Relaxed structures: PbTiO3

A uniaxial stress strained PbTiO3 along [110]. Positive strain is tensile. The atoms and the rest of the lattice relaxed, so that the only stress is the imposed one.

PbTiO3 (P4mm), -1.5% uniaxial strain along [110], relaxed in PBE (VASP):
{"group": "Cmm2", "cell": {"a": 5.351, "b": 5.431, "c": 4.836}, "sites": [["O", "2b", 0, 0.5, 0.9615], ["O", "4c", 0.25, 0.25, 0.4863], ["Pb", "2a", 0, 0, 0.1564], ["Ti", "2b", 0, 0.5, 0.5997]]}

PbTiO3 (P4mm), +1.5% uniaxial strain along [110], relaxed in PBE (VASP):
{"group": "Cmm2", "cell": {"a": 5.439, "b": 5.514, "c": 4.678}, "sites": [["O", "2b", 0, 0.5, 0.9677], ["O", "4c", 0.25, 0.25, 0.4878], ["Pb", "2a", 0, 0, 0.1524], ["Ti", "2b", 0, 0.5, 0.5946]]}

PbTiO3 (P4mm), +3% uniaxial strain along [110], relaxed in PBE (VASP):
{"group": "Cmm2", "cell": {"a": 5.45, "b": 5.595, "c": 4.582}, "sites": [["O", "2b", 0, 0.5, 0.9721], ["O", "4c", 0.25, 0.25, 0.4889], ["Pb", "2a", 0, 0, 0.149], ["Ti", "2b", 0, 0.5, 0.5913]]}

PbTiO3 (P4mm), +3% uniaxial strain along [110], other dimensions held, relaxed in PBE (VASP):
{"group": "Cmm2", "cell": {"a": 5.432, "b": 5.595, "c": 4.762}, "sites": [["O", "2b", 0, 0.5, 0.9597], ["O", "4c", 0.25, 0.25, 0.4868], ["Pb", "2a", 0, 0, 0.1619], ["Ti", "2b", 0, 0.5, 0.5951]]}
